Magnetic moments of PrCrNbO6 (C2)

The starting structure is that of LaTiTaO6 (C2), with La replaced by Pr, Ti replaced by Cr, and Ta replaced by Nb.

Method
VASP relaxed the atoms and the lattice in PBE+U, with PBE PAW potentials (O, Cr_pv, Nb_pv, Pr_3), a 520 eV cutoff, Gaussian smearing of 0.05 eV, U = 3.7 eV on Cr d and 4×4×5 k-points along the computed cell's own vectors. r2SCAN was run once at that geometry, with no U, from the same starting spins. Its potential for Cr has the 3p shell in the core. The spins are collinear and spin–orbit coupling is left out, so no moment has an orbital part. An atom's moment is the part within a sphere round it, so the atoms' moments needn't add up to the cell's. In a test, such moments on V to Ni lay typically 0.2 to 0.4 μB from measured ordered moments. In a test, a search of spin orders like the one below ended with antiparallel spins for three in four known antiferromagnets, and with parallel ones for seven in eight ferromagnets.

Computing times, on virtual CPUs of a shared Intel Xeon server
Method | k-points | Work | Runs | Total CPU time
PBE+U (VASP) | 4×4×5 | 1 cell of 18 atoms, relaxed | 3 | 74 min
r2SCAN (VASP) | 4×4×5 | 1 cell of 18 atoms, fixed geometry | 1 | 35 min
A total includes any relaxation, mostly from another method's geometry, and further runs for band edges, spin states, other properties or references, whose cells and meshes can differ.

The 4f electrons of Pr are frozen in the core, as in Pr³⁺, so no computed moment includes theirs. By Hund's rules the free ion has 3.2 μB, from spin and orbit together, and a crystal's field can lower that. The PBE+U formation energy is against the pure elements, each relaxed by the same method but with no U on Cr. It includes the fitted corrections of Wang et al. (2021) that the Materials Project uses: −0.687 eV for each O and −1.999 eV for each Cr. In a test on known compounds, such values lay typically 0.05 eV per atom from measured enthalpies, and over 0.18 in one case of ten. It doesn't show whether the crystal is stable against other compounds.

Results
Property | Method and value
Net spin moment of the 18-atom cell, without the 4f electrons of Pr | PBE+U gives 4.00 μB, r2SCAN gives 3.99 μB
Formation energy | PBE+U gives −2.972 eV/atom
Volume | PBE+U gives 13.08 Å³ per atom

In PBE+U the state given has parallel spins, and a gap at the computed k-points. Its spins started with sizes of 4 μB on Cr and 0.6 μB on Nb. The crystal was first relaxed from a start with parallel spins, and one other pattern of signs was then tried at that geometry. The first state is the one given. The other had antiparallel spins that cancel, and lay 3 meV per atom of Cr above it. So small a difference leaves the true order open. The relaxation kept the symmetry of the atoms and their starting spins. Any distortions of under 0.02 Å were then averaged out.

Structure
The crystal is monoclinic, C2 (No. 5), with a = 11.203 Å, b = 8.834 Å, c = 5.262 Å, β = 115.3°. These and the sites are of the conventional cell, and the computed one has 18 atoms.

Element | Site | Position | Spin moment in PBE+U, without the 4f electrons of Pr (μB) | Spin moment in r2SCAN, without the 4f electrons of Pr (μB)
O | 4c | 0.1495, 0.2663, 0.2850 | −0.10 | −0.10
O | 4c | 0.3635, 0.2453, 0.2259 | 0.00 | 0.01
O | 4c | 0.3609, 0.5396, 0.0946 | −0.02 | −0.01
O | 4c | 0.3619, 0.4640, 0.5886 | −0.04 | −0.03
O | 4c | 0.1420, 0.4085, 0.7954 | −0.02 | −0.02
O | 4c | 0.1390, 0.5837, 0.2796 | −0.01 | 0.00
Cr | 4c | 0.2442, 0.4136, 0.2130 | 2.13 | 2.08
Nb | 4c | 0.2786, 0.0777, 0.3125 | 0.04 | 0.05
Pr | 2b | 0, 0.1897, 1/2 | 0.00 | 0.01
Pr | 2a | 0, 0.8131, 0 | 0.01 | 0.01